Magnetic moments of Gd2Tl15Ge2 (R-3m)

The starting structure is that of Nd2Zn15Ge2 (R-3m), with Nd replaced by Gd, and Zn replaced by Tl.

Method
VASP relaxed the atoms and the lattice in PBE+U, with PBE PAW potentials (Ge_d, Gd, Tl_d), a 520 eV cutoff, Gaussian smearing of 0.1 eV, U = 6 eV on Gd f and 3×3×3 k-points along the computed cell's own vectors. The spins are collinear and spin–orbit coupling is left out, so no moment has an orbital part. An atom's moment is the part within a sphere round it, so the atoms' moments needn't add up to the cell's. In a test, a search of spin orders like the one below ended with antiparallel spins for three in four known antiferromagnets, and with parallel ones for seven in eight ferromagnets.

Computing times, on virtual CPUs of a shared server
Method | k-points | Work | Runs | Total CPU time
PBE+U (VASP) | 3×3×3 | 1 cell of 19 atoms, relaxed | 14 | 29 h
A total includes any relaxation, mostly from another method's geometry, and further runs for band edges, spin states, other properties or references, whose cells and meshes can differ.

The atoms moved far, or the cell changed much in shape, as it relaxed. So its bonds may not be those of the starting structure. The PBE+U formation energy is against the pure elements, each relaxed by the same method, and has no fitted corrections. In a test on known compounds, such values lay typically 0.05 eV per atom from measured enthalpies, and over 0.18 in one case of ten.

Structure
The crystal is trigonal (R-3m). Its 19-atom cell in extended XYZ format, in Å:
19
Lattice="5.4968 3.1736 5.9545 -5.4968 3.1736 5.9545 0 -6.3472 5.9545" pbc="T T T"
Ge 0 0 1.232
Ge 0 0 16.632
Gd 0 0 4.124
Gd 0 0 13.739
Tl -2.748 1.587 2.977
Tl 2.748 1.587 2.977
Tl 0 -3.174 2.977
Tl 1.656 -3.479 5.954
Tl -3.841 0.306 5.954
Tl 2.185 3.174 5.954
Tl 3.841 0.306 5.954
Tl -1.656 -3.479 5.954
Tl -2.185 3.174 5.954
Tl 0 3.022 8.455
Tl 2.617 -1.511 8.455
Tl -2.617 -1.511 8.455
Tl 2.617 1.511 9.409
Tl 0 -3.022 9.409
Tl -2.617 1.511 9.409

Spin moments in μB, in the same order of atoms:
PBE+U: 0.00 0.00 7.04 −7.04 0.00 0.00 0.00 0.00 0.00 0.00 0.00 0.00 0.00 −0.01 −0.01 −0.01 0.01 0.01 0.01

Results
Property | Method and value
Net spin moment of the 19-atom cell | PBE+U gives 0.00 μB
Formation energy | PBE+U gives 0.097 eV/atom
Volume | PBE+U gives 32.80 Å³ per atom

In PBE+U the state given has antiparallel spins that cancel, and no gap or one of under 0.1 eV. Its spins started with sizes of 7 μB on Gd. The crystal was first relaxed from a start with parallel spins, and one other pattern of signs was then tried at that geometry. That lay 17 meV per atom of Gd below the first state, so it was relaxed in its turn and is the one given. The first had parallel spins, with a net moment of 14.59 μB for this cell. An order that wasn't tried may lie lower. The relaxation kept the symmetry of the atoms and their starting spins. Any distortions of under 0.02 Å were then averaged out.

As the formation energy is positive, the crystal is unstable against its elements in this method.